Monoclinic Cu2Sb2SeSTe2 from first principles

Cu2Sb2SeSTe2 was modelled from CuBiSeTe (R-3m) by replacing Bi by Sb, then replacing 50% of the Se by S in an ordered pattern.

How was it computed?
We optimised the atoms and lattice with plane-wave rev-vdW-DF2 in VASP, keeping the symmetry. We then ran the hybrid HSE06+D3(BJ) (VASP) on the result. For comparison we relaxed it with the machine-learned potential MACE-MPA-0+D3(BJ).

Computing times, on virtual CPUs of a shared Intel Xeon server
Method | k-points | One run
rev-vdW-DF2 (VASP) | 6×3×2 | 4.7 min on 12 CPUs
r2SCAN+D3(BJ) (VASP) | 6×3×2 | 10 min on 4 CPUs
OFR2 (VASP) | 6×3×2 | 5.4 min on 4 CPUs
HSE06+D3(BJ) (VASP) | 3×2×1 | 4.8 min on 6 CPUs
HSEsol (VASP) | 3×2×1 | 4.5 min on 6 CPUs
MACE-MPA-0+D3(BJ) | n/a | under 1 s on 1 CPU
One run is the wall time to compute the 16-atom cell from scratch, at fixed geometry with those k-points, plus any analysis of its bands, orbitals and charges, which differs between methods.

Spin-orbit coupling is left out of the properties listed below, though the crystal holds Sb and Te. The formation energy's elemental references include the S8 molecule.

Where are the atoms?
{"space_group": "P2/m (No. 10)", "abc_angstrom": [7.179, 4.154, 13.735], "angles": [90, 99.65, 90], "sites": [["Cu", "2m", 0.6824, 0, 0.0526], ["Cu", "2n", 0.1887, 0.5, 0.0568], ["S", "2m", 0.2053, 0, 0.6135], ["Se", "2n", 0.293, 0.5, 0.3995], ["Te", "2n", 0.1229, 0.5, 0.8644], ["Te", "2m", 0.3808, 0, 0.1406], ["Sb", "2m", 0.089, 0, 0.2934], ["Sb", "2n", 0.6001, 0.5, 0.2939]]}

What is known of its stability?
At 0 K, MACE-MPA-0+D3(BJ) finds no imaginary vibration in a supercell of 32 atoms.

What does the calculation predict?
Property | rev-vdW-DF2 | HSE06+D3(BJ) | MACE-MPA-0+D3(BJ)
Band gap (eV) | 0.28 | 0.86 | n/a
Formation energy (eV/atom) | −0.113 | n/a | −0.115
Volume per atom (Å³) | 25.24 | n/a | 24.25
Bulk modulus (GPa) | n/a | n/a | 43

The rev-vdW-DF2 gap is so narrow that the bands may be crossed or inverted.